Relaxed structures: Cs2PbZn2S4

Films of Cs2PbZn2S4 with (010) faces were cut to different thicknesses. Each has the bulk's composition, and bare surfaces. Indices refer to the conventional cell of the ordered crystal (C2/m). The in-plane lattice was held at the bulk's, and all atoms relaxed.

The (010) surface of Cs2PbZn2S4 (C2/m), 4.0 Å film, relaxed in HSE06:
18
Lattice="15.3151 -0.0215 0 -1.4492 8.0547 0 0 0 15.0241" pbc="T T F"
Cs 9.747 0.999 6.18
Cs 4.119 7.035 6.18
Pb 6.933 4.017 6.342
S 3.715 3.646 6.724
S 10.151 4.387 6.724
Zn 2.144 1.994 7.046
Zn 11.722 6.039 7.046
S -0.071 2.057 7.091
S 13.937 5.976 7.091
S 7.004 1.959 7.933
S 6.862 6.074 7.933
Zn 4.789 2.023 7.978
Zn 9.077 6.01 7.978
S 3.218 0.37 8.3
S 10.648 7.663 8.3
Pb 0 0 8.682
Cs 12.501 2.997 8.844
Cs 1.365 5.037 8.844

The (010) surface of Cs2PbZn2S4 (C2/m), 4.0 Å film, relaxed in PBEsol:
18
Lattice="15.033 0.0001 0 -1.4113 7.9097 0 0 0 15.0241" pbc="T T F"
Cs 9.544 0.974 6.204
Cs 4.078 6.936 6.204
Pb 6.811 3.955 6.415
S 3.681 3.619 6.749
S 9.94 4.291 6.749
Zn 2.112 1.977 7.028
S -0.081 2.069 7.009
S 13.702 5.841 7.009
Zn 11.509 5.933 7.028
S 6.892 1.886 8.015
Zn 4.699 1.978 7.996
Zn 8.923 5.932 7.996
S 6.73 6.024 8.015
S 3.129 0.336 8.276
S 10.492 7.574 8.276
Pb 0 0 8.609
Cs 12.3 2.981 8.82
Cs 1.322 4.929 8.82

The (010) surface of Cs2PbZn2S4 (C2/m), 4.0 Å film, relaxed in r2SCAN:
18
Lattice="15.2542 -0.0275 0 -1.4466 8.0363 0 0 0 15.0241" pbc="T T F"
Cs 9.726 0.984 6.151
Cs 4.081 7.025 6.151
Pb 6.904 4.004 6.33
S 3.7 3.624 6.701
S 10.108 4.385 6.701
Zn 2.133 1.992 7.07
S -0.07 2.064 7.092
S 13.878 5.944 7.092
Zn 11.675 6.017 7.07
S 6.974 1.94 7.932
S 6.833 6.069 7.932
Zn 4.771 2.013 7.954
Zn 9.036 5.996 7.954
S 3.204 0.38 8.323
S 10.604 7.628 8.323
Pb 0 0 8.694
Cs 12.432 2.993 8.873
Cs 1.376 5.016 8.873

The (010) surface of Cs2PbZn2S4 (C2/m), 6.1 Å film, relaxed in HSE06:
27
Lattice="15.3151 -0.0215 0 -1.4492 8.0547 0 0 0 17.0482" pbc="T T F"
Cs 12.623 0.996 5.157
Cs 1.243 7.037 5.157
S 0.166 2.017 6.297
S 13.7 6.016 6.297
S 3.853 3.713 6.515
S 10.013 4.321 6.515
Pb 6.933 4.017 6.603
Zn 2.277 2.16 6.852
Zn 11.589 5.873 6.852
Pb 0 0 8.524
S 3.032 0.6 8.524
S 6.833 2.169 8.524
Zn 4.574 2.714 8.524
Cs 12.86 3.079 8.524
Cs 1.006 4.954 8.524
Zn 9.292 5.319 8.524
S 7.033 5.864 8.524
S 10.834 7.433 8.524
Zn 2.277 2.16 10.196
Zn 11.589 5.873 10.196
Pb 6.933 4.017 10.445
S 3.853 3.713 10.534
S 10.013 4.321 10.534
S 0.166 2.017 10.751
S 13.7 6.016 10.751
Cs 12.623 0.996 11.891
Cs 1.243 7.037 11.891

The (010) surface of Cs2PbZn2S4 (C2/m), 6.1 Å film, relaxed in PBEsol:
27
Lattice="15.033 0.0001 0 -1.4113 7.9097 0 0 0 17.0482" pbc="T T F"
Cs 12.365 0.961 5.263
Cs 1.257 6.949 5.263
S 0.169 2.002 6.313
S 13.453 5.908 6.313
S 3.776 3.728 6.533
S 9.846 4.182 6.533
Pb 6.811 3.955 6.606
Zn 2.257 2.143 6.898
Zn 11.365 5.767 6.898
Pb 0 0 8.524
S 3.009 0.579 8.524
S 6.702 2.094 8.524
Zn 4.498 2.746 8.524
Cs 12.659 3.041 8.524
Cs 0.963 4.869 8.524
Zn 9.123 5.163 8.524
S 6.92 5.816 8.524
S 10.613 7.33 8.524
Zn 2.257 2.143 10.15
Zn 11.365 5.767 10.15
Pb 6.811 3.955 10.442
S 3.776 3.728 10.515
S 9.846 4.182 10.515
S 0.169 2.002 10.735
S 13.453 5.908 10.735
Cs 12.365 0.961 11.785
Cs 1.257 6.949 11.785

The (010) surface of Cs2PbZn2S4 (C2/m), 6.1 Å film, relaxed in r2SCAN:
27
Lattice="15.2542 -0.0275 0 -1.4466 8.0363 0 0 0 17.0482" pbc="T T F"
Cs 12.524 0.969 5.205
Cs 1.284 7.04 5.205
S 0.183 2.021 6.295
S 13.624 5.988 6.295
S 3.83 3.72 6.525
S 9.978 4.289 6.525
Pb 6.904 4.004 6.595
Zn 2.275 2.16 6.876
Zn 11.533 5.849 6.876
Pb 0 0 8.524
S 3.036 0.6 8.524
S 6.795 2.149 8.524
Zn 4.558 2.737 8.524
Cs 12.825 3.065 8.524
Cs 0.983 4.944 8.524
Zn 9.249 5.272 8.524
S 7.013 5.86 8.524
S 10.771 7.409 8.524
Zn 2.275 2.16 10.172
Zn 11.533 5.849 10.172
S 3.83 3.72 10.523
Pb 6.904 4.004 10.454
S 9.978 4.289 10.523
S 0.183 2.021 10.753
S 13.624 5.988 10.753
Cs 12.524 0.969 11.843
Cs 1.284 7.04 11.843

The (010) surface of Cs2PbZn2S4 (C2/m), 8.1 Å film, relaxed in HSE06:
36
Lattice="15.3151 -0.0215 0 -1.4492 8.0547 0 0 0 19.0724" pbc="T T F"
Cs 9.826 0.728 6.299
S 0.167 2.086 6.327
S 13.699 5.947 6.327
Cs 4.04 7.305 6.299
Pb 6.933 4.017 6.535
Zn 2.299 2.196 6.831
S 3.868 3.843 6.757
S 9.998 4.19 6.757
Zn 11.567 5.837 6.831
Pb 0 0 7.984
S 6.844 1.932 8.168
S 7.022 6.101 8.168
S 3.09 0.58 8.412
S 10.776 7.454 8.412
Cs 12.918 3.03 8.494
Cs 0.948 5.003 8.494
Zn 4.643 2.566 8.584
Zn 9.223 5.467 8.584
Zn 2.29 1.451 10.489
Zn 11.576 6.582 10.489
Cs 9.33 0.965 10.578
Cs 4.536 7.068 10.578
S 3.843 3.437 10.661
S 10.023 4.596 10.661
S 0.089 2.084 10.904
S 13.777 5.949 10.904
Pb 6.933 4.017 11.088
Zn 4.634 1.82 12.242
Zn 9.232 6.213 12.242
S 3.065 0.174 12.316
S 10.801 7.859 12.316
Pb 0 0 12.537
S 6.766 1.93 12.745
S 7.1 6.103 12.745
Cs 12.422 3.267 12.773
Cs 1.444 4.766 12.773

The (010) surface of Cs2PbZn2S4 (C2/m), 8.1 Å film, relaxed in PBEsol:
36
Lattice="15.033 0.0001 0 -1.4113 7.9097 0 0 0 19.0724" pbc="T T F"
Cs 9.644 0.733 6.361
S 0.138 2.085 6.403
S 13.484 5.825 6.403
Cs 3.978 7.177 6.361
Pb 6.811 3.955 6.563
S 3.814 3.767 6.767
S 9.808 4.143 6.767
Zn 2.254 2.137 6.888
Zn 11.368 5.773 6.888
Pb 0 0 8.091
S 6.75 1.87 8.214
S 6.871 6.04 8.214
S 3.041 0.536 8.452
Cs 12.663 3.026 8.531
Cs 0.959 4.884 8.531
S 10.581 7.374 8.452
Zn 4.569 2.512 8.59
Zn 9.053 5.398 8.59
Cs 9.181 0.929 10.541
Zn 2.242 1.443 10.482
Zn 11.38 6.467 10.482
Cs 4.441 6.98 10.541
S 3.77 3.419 10.621
S 9.852 4.491 10.621
S 0.061 2.085 10.859
S 13.561 5.825 10.859
Pb 6.811 3.955 10.982
Zn 4.557 1.818 12.185
Zn 9.064 6.092 12.185
S 2.997 0.188 12.305
S 10.625 7.722 12.305
Pb 0 0 12.509
S 6.673 1.87 12.67
Cs 12.2 3.222 12.711
Cs 1.422 4.688 12.711
S 6.948 6.04 12.67

The (010) surface of Cs2PbZn2S4 (C2/m), 8.1 Å film, relaxed in r2SCAN:
36
Lattice="15.2542 -0.0275 0 -1.4466 8.0363 0 0 0 19.0724" pbc="T T F"
Cs 9.816 0.724 6.275
Cs 3.992 7.285 6.275
S 0.164 2.099 6.362
S 13.643 5.91 6.362
Pb 6.904 4.004 6.522
S 3.849 3.816 6.759
S 9.958 4.193 6.759
Zn 2.282 2.186 6.869
Zn 11.526 5.823 6.869
Pb 0 0 8.03
S 6.816 1.915 8.167
S 6.992 6.094 8.167
S 3.076 0.572 8.436
S 10.731 7.437 8.436
Zn 4.629 2.551 8.579
Cs 12.847 3.031 8.551
Cs 0.961 4.977 8.551
Zn 9.179 5.458 8.579
Cs 9.311 0.946 10.521
Zn 2.275 1.453 10.493
Zn 11.532 6.556 10.493
Cs 4.496 7.063 10.521
S 3.828 3.433 10.636
S 9.98 4.576 10.636
S 0.088 2.09 10.905
S 13.72 5.919 10.905
Pb 6.904 4.004 11.042
Zn 4.622 1.819 12.203
Zn 9.186 6.19 12.203
S 3.054 0.188 12.314
S 10.753 7.821 12.314
Pb 0 0 12.55
S 6.739 1.906 12.71
S 7.068 6.103 12.71
Cs 12.342 3.253 12.798
Cs 1.466 4.756 12.798
